Relaxed structures: Y2MnGa3

Films of Y2MnGa3 with (10-10) faces were cut to different thicknesses. Each has the bulk's composition, and bare surfaces. Indices refer to the conventional cell of the ordered crystal (P63/mmc). The in-plane lattice was held at the bulk's, and all atoms relaxed.

The (10-10) surface of Y2MnGa3 (P63/mmc), 4.8 Å film, spin-polarized, relaxed in r2SCAN:
12
Lattice="5.5948 0 0 0 8.5872 0 0 0 16.172" pbc="T T F"
Ga 2.797 2.147 6.321
Y 0 0.359 6.432
Y 0 3.935 6.432
Ga 1.376 6.44 7.519
Ga 4.219 6.44 7.519
Mn 2.797 0 8.086
Mn 2.797 4.294 8.086
Ga 1.376 2.147 8.653
Ga 4.219 2.147 8.653
Y 0 4.652 9.74
Y 0 8.228 9.74
Ga 2.797 6.44 9.851

The (10-10) surface of Y2MnGa3 (P63/mmc), 4.8 Å film, spin-polarized, relaxed in PBEsol:
12
Lattice="5.4944 0 0 0 8.4187 0 0 0 16.172" pbc="T T F"
Ga 2.747 2.105 6.356
Y 0 0.354 6.457
Y 0 3.856 6.457
Ga 1.371 6.314 7.495
Ga 4.123 6.314 7.495
Mn 2.747 0 8.086
Mn 2.747 4.209 8.086
Ga 1.371 2.105 8.677
Ga 4.123 2.105 8.677
Y 0 4.563 9.715
Y 0 8.065 9.715
Ga 2.747 6.314 9.816

The (10-10) surface of Y2MnGa3 (P63/mmc), 9.5 Å film, spin-polarized, relaxed in r2SCAN:
24
Lattice="5.5948 0 0 0 8.5872 0 0 0 20.9301" pbc="T T F"
Ga 2.797 2.147 6.344
Y 0 0.439 6.407
Y 0 3.854 6.407
Ga 1.341 6.44 7.301
Ga 4.254 6.44 7.301
Mn 2.797 4.342 7.977
Mn 2.797 8.539 7.977
Ga 1.4 2.147 8.752
Ga 4.195 2.147 8.752
Y 0 4.8 9.692
Ga 2.797 6.44 9.667
Y 0 8.081 9.692
Y 2.797 0.507 11.238
Y 2.797 3.787 11.238
Ga 0 2.147 11.263
Ga 1.398 6.44 12.178
Ga 4.197 6.44 12.178
Mn 0 0.048 12.953
Mn 0 4.246 12.953
Ga 1.456 2.147 13.63
Ga 4.139 2.147 13.63
Y 2.797 4.733 14.523
Y 2.797 8.148 14.523
Ga 0 6.44 14.586

The (10-10) surface of Y2MnGa3 (P63/mmc), 9.5 Å film, spin-polarized, relaxed in PBEsol:
24
Lattice="5.4944 0 0 0 8.4187 0 0 0 20.9301" pbc="T T F"
Ga 2.747 2.105 6.425
Y 0 0.411 6.48
Y 0 3.798 6.48
Ga 1.365 6.314 7.31
Ga 4.129 6.314 7.31
Mn 2.747 4.249 8.077
Mn 2.747 8.379 8.077
Ga 1.389 2.105 8.78
Ga 4.106 2.105 8.78
Y 0 4.656 9.694
Ga 2.747 6.314 9.675
Y 0 7.972 9.694
Y 2.747 0.446 11.236
Y 2.747 3.763 11.236
Ga 0 2.105 11.255
Ga 1.358 6.314 12.151
Ga 4.136 6.314 12.151
Mn 0 0.04 12.853
Mn 0 4.17 12.853
Ga 1.382 2.105 13.62
Ga 4.112 2.105 13.62
Y 2.747 4.62 14.45
Y 2.747 8.008 14.45
Ga 0 6.314 14.505

The (10-10) surface of Y2MnGa3 (P63/mmc), 14.3 Å film, spin-polarized, relaxed in r2SCAN:
36
Lattice="5.5948 0 0 0 8.5872 0 0 0 25.6882" pbc="T T F"
Ga 2.797 2.147 6.289
Y 0 0.431 6.365
Y 0 3.862 6.365
Ga 1.34 6.44 7.255
Ga 4.255 6.44 7.255
Mn 2.797 4.342 7.937
Mn 2.797 8.539 7.937
Ga 1.407 2.147 8.703
Ga 4.188 2.147 8.703
Y 0 4.775 9.642
Ga 2.797 6.44 9.631
Y 0 8.106 9.642
Y 2.797 0.535 11.225
Ga 0 2.147 11.235
Y 2.797 3.759 11.225
Ga 1.419 6.44 12.02
Ga 4.176 6.44 12.02
Mn 0 0 12.844
Mn 0 4.294 12.844
Ga 1.419 2.147 13.668
Ga 4.176 2.147 13.668
Y 2.797 4.828 14.464
Ga 0 6.44 14.453
Y 2.797 8.052 14.464
Y 0 0.481 16.046
Y 0 3.812 16.046
Ga 2.797 2.147 16.057
Ga 1.407 6.44 16.986
Ga 4.188 6.44 16.986
Mn 2.797 0.048 17.752
Mn 2.797 4.245 17.752
Ga 1.34 2.147 18.433
Ga 4.255 2.147 18.433
Y 0 4.725 19.323
Y 0 8.156 19.323
Ga 2.797 6.44 19.399

The (10-10) surface of Y2MnGa3 (P63/mmc), 14.3 Å film, spin-polarized, relaxed in PBEsol:
36
Lattice="5.4944 0 0 0 8.4187 0 0 0 25.6882" pbc="T T F"
Ga 2.747 2.105 6.403
Y 0 0.409 6.468
Y 0 3.8 6.468
Ga 1.36 6.314 7.301
Ga 4.134 6.314 7.301
Mn 2.747 4.247 8.059
Mn 2.747 8.381 8.059
Ga 1.393 2.105 8.767
Ga 4.102 2.105 8.767
Y 0 4.649 9.689
Ga 2.747 6.314 9.664
Y 0 7.979 9.689
Y 2.747 0.472 11.253
Ga 0 2.105 11.276
Y 2.747 3.737 11.253
Ga 1.366 6.314 12.052
Ga 4.128 6.314 12.052
Mn 0 0 12.844
Mn 0 4.209 12.844
Ga 1.366 2.105 13.636
Ga 4.128 2.105 13.636
Y 2.747 4.681 14.435
Ga 0 6.314 14.413
Y 2.747 7.947 14.435
Y 0 0.44 15.999
Ga 2.747 2.105 16.024
Y 0 3.769 15.999
Ga 1.393 6.314 16.921
Ga 4.102 6.314 16.921
Mn 2.747 0.038 17.63
Mn 2.747 4.172 17.63
Ga 1.36 2.105 18.387
Ga 4.134 2.105 18.387
Y 0 4.618 19.221
Y 0 8.01 19.221
Ga 2.747 6.314 19.285
